Relaxed structures: Cu4Ag3Sn3

Biaxial strain was applied to Cu4Ag3Sn3 in the (0001) plane. Positive strain is tensile. The atoms and the rest of the lattice relaxed, so that the only stress is the imposed one.

Cu4Ag3Sn3 (P3m1), -1.5% biaxial strain in the (0001) plane, relaxed in r2SCAN (VASP):
{"group": "P3m1", "cell": {"a": 4.128, "c": 12.526}, "sites": [["Ag", "1a", 0, 0, 0.4243], ["Ag", "1a", 0, 0, 0.7938], ["Ag", "1b", "1/3", "2/3", 0.9178], ["Cu", "1a", 0, 0, 0.0065], ["Cu", "1a", 0, 0, 0.2043], ["Cu", "1b", "1/3", "2/3", 0.5127], ["Cu", "1b", "1/3", "2/3", 0.7066], ["Sn", "1b", "1/3", "2/3", 0.2965], ["Sn", "1c", "2/3", "1/3", 0.0979], ["Sn", "1c", "2/3", "1/3", 0.6093]]}

Cu4Ag3Sn3 (P3m1), -1.5% biaxial strain in the (0001) plane, relaxed in PBEsol (VASP):
{"group": "P3m1", "cell": {"a": 4.101, "c": 12.403}, "sites": [["Ag", "1a", 0, 0, 0.4246], ["Ag", "1a", 0, 0, 0.7933], ["Ag", "1b", "1/3", "2/3", 0.9184], ["Cu", "1a", 0, 0, 0.0051], ["Cu", "1a", 0, 0, 0.204], ["Cu", "1b", "1/3", "2/3", 0.513], ["Cu", "1b", "1/3", "2/3", 0.708], ["Sn", "1b", "1/3", "2/3", 0.2971], ["Sn", "1c", "2/3", "1/3", 0.0959], ["Sn", "1c", "2/3", "1/3", 0.61]]}

Cu4Ag3Sn3 (P3m1), -3% biaxial strain in the (0001) plane, relaxed in r2SCAN (VASP):
{"group": "P3m1", "cell": {"a": 4.066, "c": 12.769}, "sites": [["Ag", "1a", 0, 0, 0.4221], ["Ag", "1a", 0, 0, 0.7954], ["Ag", "1b", "1/3", "2/3", 0.9168], ["Cu", "1a", 0, 0, 0.007], ["Cu", "1a", 0, 0, 0.2032], ["Cu", "1b", "1/3", "2/3", 0.513], ["Cu", "1b", "1/3", "2/3", 0.7063], ["Sn", "1b", "1/3", "2/3", 0.2968], ["Sn", "1c", "2/3", "1/3", 0.0996], ["Sn", "1c", "2/3", "1/3", 0.6095]]}

Cu4Ag3Sn3 (P3m1), -3% biaxial strain in the (0001) plane, relaxed in PBEsol (VASP):
{"group": "P3m1", "cell": {"a": 4.038, "c": 12.649}, "sites": [["Ag", "1a", 0, 0, 0.4225], ["Ag", "1a", 0, 0, 0.7951], ["Ag", "1b", "1/3", "2/3", 0.9171], ["Cu", "1a", 0, 0, 0.0056], ["Cu", "1a", 0, 0, 0.2031], ["Cu", "1b", "1/3", "2/3", 0.5133], ["Cu", "1b", "1/3", "2/3", 0.7075], ["Sn", "1b", "1/3", "2/3", 0.2977], ["Sn", "1c", "2/3", "1/3", 0.0976], ["Sn", "1c", "2/3", "1/3", 0.6102]]}

Cu4Ag3Sn3 (P3m1), -4.5% biaxial strain in the (0001) plane, relaxed in r2SCAN (VASP):
{"group": "P3m1", "cell": {"a": 4.003, "c": 13.011}, "sites": [["Ag", "1a", 0, 0, 0.4208], ["Ag", "1a", 0, 0, 0.7965], ["Ag", "1b", "1/3", "2/3", 0.916], ["Cu", "1a", 0, 0, 0.0074], ["Cu", "1a", 0, 0, 0.2027], ["Cu", "1b", "1/3", "2/3", 0.5133], ["Cu", "1b", "1/3", "2/3", 0.7057], ["Sn", "1b", "1/3", "2/3", 0.2972], ["Sn", "1c", "2/3", "1/3", 0.1006], ["Sn", "1c", "2/3", "1/3", 0.6095]]}

Cu4Ag3Sn3 (P3m1), -4.5% biaxial strain in the (0001) plane, relaxed in PBEsol (VASP):
{"group": "P3m1", "cell": {"a": 3.976, "c": 12.9}, "sites": [["Ag", "1a", 0, 0, 0.4211], ["Ag", "1a", 0, 0, 0.7965], ["Ag", "1b", "1/3", "2/3", 0.916], ["Cu", "1a", 0, 0, 0.0059], ["Cu", "1a", 0, 0, 0.2024], ["Cu", "1b", "1/3", "2/3", 0.5136], ["Cu", "1b", "1/3", "2/3", 0.7071], ["Sn", "1b", "1/3", "2/3", 0.2981], ["Sn", "1c", "2/3", "1/3", 0.0986], ["Sn", "1c", "2/3", "1/3", 0.6104]]}

Cu4Ag3Sn3 (P3m1), -4.5% biaxial strain in the (0001) plane, other dimensions held, relaxed in r2SCAN (VASP):
{"group": "P3m1", "cell": {"a": 4.003, "c": 12.308}, "sites": [["Ag", "1a", 0, 0, 0.4239], ["Ag", "1a", 0, 0, 0.7931], ["Ag", "1b", "1/3", "2/3", 0.9184], ["Cu", "1a", 0, 0, 0.0055], ["Cu", "1a", 0, 0, 0.2037], ["Cu", "1b", "1/3", "2/3", 0.5128], ["Cu", "1b", "1/3", "2/3", 0.7075], ["Sn", "1b", "1/3", "2/3", 0.2963], ["Sn", "1c", "2/3", "1/3", 0.0986], ["Sn", "1c", "2/3", "1/3", 0.6098]]}

Cu4Ag3Sn3 (P3m1), -4.5% biaxial strain in the (0001) plane, other dimensions held, relaxed in PBEsol (VASP):
{"group": "P3m1", "cell": {"a": 3.976, "c": 12.179}, "sites": [["Ag", "1a", 0, 0, 0.4242], ["Ag", "1a", 0, 0, 0.7928], ["Ag", "1b", "1/3", "2/3", 0.9188], ["Cu", "1a", 0, 0, 0.0045], ["Cu", "1a", 0, 0, 0.2036], ["Cu", "1b", "1/3", "2/3", 0.513], ["Cu", "1b", "1/3", "2/3", 0.7086], ["Sn", "1b", "1/3", "2/3", 0.2968], ["Sn", "1c", "2/3", "1/3", 0.0969], ["Sn", "1c", "2/3", "1/3", 0.6104]]}
